Relaxed structures: LiMnAs

In LiMnAs, every Li atom was replaced by Fe or Zn. Each began in the structure of LiMnAs, and the atoms and the lattice relaxed within its symmetry.

LiMnAs (P4/nmm), spin-polarized, relaxed in r2SCAN (VASP):
{"group": "P4/nmm", "origin": 2, "cell": {"a": 4.215, "c": 6.119}, "sites": [["As", "2c", 0.25, 0.25, 0.7613], ["Li", "2b", 0.25, 0.75, 0.5], ["Mn", "2a", 0.25, 0.75, 0]]}

ZnMnAs (P4/nmm), spin-polarized, relaxed in r2SCAN (VASP):
{"group": "P4/nmm", "origin": 2, "cell": {"a": 4.46, "c": 5.448}, "sites": [["As", "2c", 0.25, 0.25, 0.756], ["Mn", "2a", 0.25, 0.75, 0], ["Zn", "2b", 0.25, 0.75, 0.5]]}

FeMnAs (P42/nmc), held on the lattice of LiMnAs, spin-polarized, relaxed in PBEsol (GPAW):
{"group": "P4_2/nmc", "origin": 2, "cell": {"a": 4.074, "c": 12.141}, "sites": [["As", "4d", 0.25, 0.25, 0.1228], ["Fe", "4c", 0.25, 0.75, 0.0017], ["Mn", "2a", 0.25, 0.75, 0.25], ["Mn", "2b", 0.25, 0.75, 0.75]]}
